Relaxed structures: V2Pd8As

In V2Pd8As, one Pd atom in 24 (next to 1 As) was replaced by Ni or Au. All runs used one cell of 33 atoms, in which the atoms and the lattice relaxed.

V2Pd8As (P-1), relaxed in r2SCAN (our DFT code):
{"group": "P-1", "cell": {"a": 4.13, "b": 5.403, "c": 8.167, "alpha": 107.13, "beta": 104.63, "gamma": 90.03}, "sites": [["As", "1a", 0, 0, 0], ["Pd", "2i", 0.0986, 0.4553, 0.1968], ["Pd", "2i", 0.1539, 0.9829, 0.3077], ["Pd", "2i", 0.2795, 0.6728, 0.5593], ["Pd", "2i", 0.4691, 0.2289, 0.938], ["V", "2i", 0.3146, 0.2528, 0.6291]]}

V2Pd8As (P-1), relaxed in PBEsol (our DFT code):
{"group": "P-1", "cell": {"a": 4.113, "b": 5.37, "c": 8.078, "alpha": 107.34, "beta": 104.74, "gamma": 90.02}, "sites": [["As", "1a", 0, 0, 0], ["Pd", "2i", 0.0989, 0.4554, 0.1974], ["Pd", "2i", 0.1535, 0.9813, 0.307], ["Pd", "2i", 0.2802, 0.6762, 0.5606], ["Pd", "2i", 0.471, 0.2304, 0.9419], ["V", "2i", 0.3158, 0.2565, 0.6317]]}

V2Pd8As (P-1), relaxed in optPBE-vdW (VASP):
{"group": "P-1", "cell": {"a": 4.164, "b": 5.485, "c": 8.274, "alpha": 107.23, "beta": 104.57, "gamma": 90.02}, "sites": [["As", "1a", 0, 0, 0], ["Pd", "2i", 0.0992, 0.4572, 0.1981], ["Pd", "2i", 0.1543, 0.9827, 0.3086], ["Pd", "2i", 0.2801, 0.6737, 0.5604], ["Pd", "2i", 0.4692, 0.2309, 0.9383], ["V", "2i", 0.3144, 0.2537, 0.6288]]}

V2Pd8As (P-1), relaxed in HSE06 (our DFT code):
{"group": "P-1", "cell": {"a": 4.159, "b": 5.408, "c": 8.04, "alpha": 107.1, "beta": 104.99, "gamma": 90.04}, "sites": [["As", "1a", 0, 0, 0], ["Pd", "2i", 0.0975, 0.4528, 0.1939], ["Pd", "2i", 0.1549, 0.9821, 0.3097], ["Pd", "2i", 0.282, 0.6724, 0.5645], ["Pd", "2i", 0.4692, 0.2242, 0.9383], ["V", "2i", 0.3157, 0.2573, 0.631]]}

Au substituting for Pd (next to 1 As) in V2Pd8As (P-1), 1 in 24, relaxed in r2SCAN (our DFT code):
33
Lattice="1.6124 4.1042 -5.1553 -7.9727 -2.0514 -0.0563 -1.6141 8.211 5.1569" pbc="T T T"
Pd -3.363 4.104 -3.473
Au -5.547 2.05 -2.845
Pd -5.514 6.163 -2.836
Pd -0.834 4.106 -2.353
Pd -2.996 2.051 -1.698
Pd -2.985 6.165 -1.713
V -4.582 -0.041 -1.262
V -4.569 4.142 -1.257
Pd -7.098 8.2 -1.266
V -4.593 8.217 -1.315
Pd -7.091 0.001 -1.247
Pd -7.083 4.116 -1.232
Pd -5.495 2.049 -0.107
Pd -5.515 6.175 -0.106
Pd -5.54 10.25 -0.095
As -7.96 2.056 -0.038
As -7.973 6.165 -0.05
Pd -2.468 8.221 0.04
Pd -2.478 -0.007 0.074
Pd -2.446 4.104 0.071
Pd -0.866 2.038 1.168
V -3.381 6.163 1.242
Pd -0.879 6.165 1.163
Pd -0.883 10.271 1.163
V -3.366 2.054 1.273
V -3.398 10.256 1.256
Pd -4.965 4.106 1.659
Pd -4.998 8.21 1.684
Pd -7.141 6.155 2.326
Pd -2.465 8.213 2.738
Pd -2.445 4.104 2.791
Pd -4.601 6.155 3.427
As -1.659 8.202 5.043

Au substituting for Pd (next to 1 As) in V2Pd8As (P-1), 1 in 24, relaxed in PBEsol (our DFT code):
33
Lattice="1.6116 4.09 -5.1161 -7.8848 -2.0444 -0.0295 -1.613 8.1816 5.1169" pbc="T T T"
Pd -3.316 4.089 -3.443
Au -5.482 2.042 -2.794
Pd -5.447 6.14 -2.79
Pd -0.813 4.091 -2.337
Pd -2.953 2.044 -1.662
Pd -2.945 6.143 -1.675
V -4.545 -0.04 -1.256
V -4.534 4.126 -1.251
V -4.555 8.188 -1.307
Pd -7.035 0 -1.22
Pd -7.028 4.102 -1.206
Pd -7.041 8.172 -1.236
Pd -5.437 2.041 -0.087
Pd -5.458 6.154 -0.09
Pd -5.48 10.215 -0.078
As -7.871 2.048 -0.016
As -7.886 6.143 -0.023
Pd -2.448 -0.006 0.082
Pd -2.417 4.088 0.079
Pd -2.438 8.191 0.05
Pd -0.834 2.032 1.166
Pd -0.846 6.141 1.16
Pd -0.853 10.235 1.158
V -3.317 2.047 1.29
V -3.33 6.139 1.26
V -3.346 10.221 1.274
Pd -4.919 4.092 1.648
Pd -4.947 8.18 1.673
Pd -7.074 6.135 2.333
Pd -2.442 8.183 2.719
Pd -2.425 4.091 2.77
Pd -4.56 6.133 3.425
As -1.654 8.174 5.012

Au substituting for Pd (next to 1 As) in V2Pd8As (P-1), 1 in 24, relaxed in optPBE-vdW (VASP):
33
Lattice="1.6405 4.1268 -5.236 -8.097 -2.0624 -0.0522 -1.6423 8.2547 5.2363" pbc="T T T"
Pd -3.423 4.126 -3.525
Au -5.622 2.063 -2.875
Pd -5.589 6.196 -2.862
Pd -0.86 4.126 -2.402
Pd -3.032 2.062 -1.72
Pd -3.022 6.199 -1.737
Pd -7.196 0.002 -1.273
V -4.649 -0.044 -1.277
Pd -7.191 4.139 -1.26
V -4.635 4.166 -1.271
Pd -7.202 8.242 -1.295
V -4.658 8.263 -1.331
Pd -5.573 2.06 -0.101
Pd -5.598 6.21 -0.101
Pd -5.625 10.304 -0.09
As -8.08 2.067 -0.033
As -8.097 6.2 -0.046
Pd -2.509 8.266 0.037
Pd -2.524 -0.008 0.076
Pd -2.486 4.126 0.069
Pd -0.884 2.047 1.199
Pd -0.896 6.199 1.193
Pd -0.904 10.328 1.195
V -3.424 2.066 1.295
V -3.438 6.196 1.259
V -3.459 10.311 1.276
Pd -5.052 4.129 1.686
Pd -5.085 8.253 1.713
Pd -7.241 6.188 2.38
Pd -2.494 4.128 2.82
Pd -2.513 8.257 2.762
Pd -4.664 6.188 3.483
As -1.695 8.244 5.11

Au substituting for Pd (next to 1 As) in V2Pd8As (P-1), 1 in 24, relaxed in HSE06 (our DFT code):
33
Lattice="1.59 4.1616 -5.1702 -7.7734 -2.0789 -0.0276 -1.5935 8.3254 5.1708" pbc="T T T"
Pd -3.309 4.162 -3.468
Au -5.42 2.08 -2.846
Pd -5.393 6.251 -2.844
Pd -0.771 4.168 -2.333
Pd -0.782 8.314 -2.34
Pd -2.871 2.081 -1.689
Pd -2.865 6.25 -1.698
V -4.492 8.331 -1.35
V -4.469 -0.044 -1.288
V -4.459 4.203 -1.284
Pd -6.924 0.004 -1.203
Pd -6.911 4.173 -1.182
Pd -6.941 8.316 -1.22
Pd -5.332 2.077 -0.1
Pd -5.349 6.264 -0.1
Pd -5.377 10.394 -0.087
As -7.763 2.087 -0.011
As -0.004 8.329 0.007
Pd -2.442 -0.004 0.098
Pd -2.415 4.161 0.098
Pd -2.443 8.334 0.063
Pd -0.83 2.067 1.143
Pd -0.844 6.251 1.139
Pd -0.848 10.414 1.132
V -3.278 2.084 1.332
V -3.29 6.247 1.304
V -3.308 10.403 1.31
Pd -4.89 4.163 1.674
Pd -4.928 8.326 1.7
Pd -7 6.244 2.333
Pd -2.393 8.33 2.769
Pd -4.459 6.241 3.455
As -1.635 8.318 5.053
